Relaxed structures: Sn2SSe

A uniaxial stress strained Sn2SSe along [001]. Positive strain is tensile. Indices refer to the conventional cell of the ordered crystal (Pmm2). On the cubic axes of the simpler crystal in which S and Se aren't told apart, [001] is of the type <110>. The atoms and the rest of the lattice relaxed, so that the only stress is the imposed one.

Sn2SSe (Pmm2), -1.5% uniaxial strain along [001], relaxed in PBE (VASP):
{"group": "Pmm2", "cell": {"a": 4.227, "b": 5.968, "c": 4.233}, "sites": [["S", "1b", 0, 0.5, 0.2187], ["Se", "1c", 0.5, 0, 0.7389], ["Sn", "1a", 0, 0, 0.2539], ["Sn", "1d", 0.5, 0.5, 0.7884]]}

Sn2SSe (Pmm2), -0.75% uniaxial strain along [001], relaxed in PBE (VASP):
{"group": "Pmm2", "cell": {"a": 4.211, "b": 5.967, "c": 4.265}, "sites": [["S", "1b", 0, 0.5, 0.217], ["Se", "1c", 0.5, 0, 0.7371], ["Sn", "1a", 0, 0, 0.2555], ["Sn", "1d", 0.5, 0.5, 0.7904]]}

Sn2SSe (Pmm2), +0.75% uniaxial strain along [001], relaxed in PBE (VASP):
{"group": "Pmm2", "cell": {"a": 4.183, "b": 5.966, "c": 4.33}, "sites": [["S", "1b", 0, 0.5, 0.2135], ["Se", "1c", 0.5, 0, 0.7317], ["Sn", "1a", 0, 0, 0.2604], ["Sn", "1d", 0.5, 0.5, 0.7944]]}

Sn2SSe (Pmm2), +1.5% uniaxial strain along [001], relaxed in PBE (VASP):
{"group": "Pmm2", "cell": {"a": 4.168, "b": 5.965, "c": 4.362}, "sites": [["S", "1b", 0, 0.5, 0.212], ["Se", "1c", 0.5, 0, 0.729], ["Sn", "1a", 0, 0, 0.2628], ["Sn", "1d", 0.5, 0.5, 0.7963]]}

Sn2SSe (Pmm2), +1.5% uniaxial strain along [001], other dimensions held, relaxed in PBE (VASP):
{"group": "Pmm2", "cell": {"a": 4.198, "b": 5.966, "c": 4.362}, "sites": [["S", "1b", 0, 0.5, 0.211], ["Se", "1c", 0.5, 0, 0.7278], ["Sn", "1a", 0, 0, 0.2636], ["Sn", "1d", 0.5, 0.5, 0.7976]]}
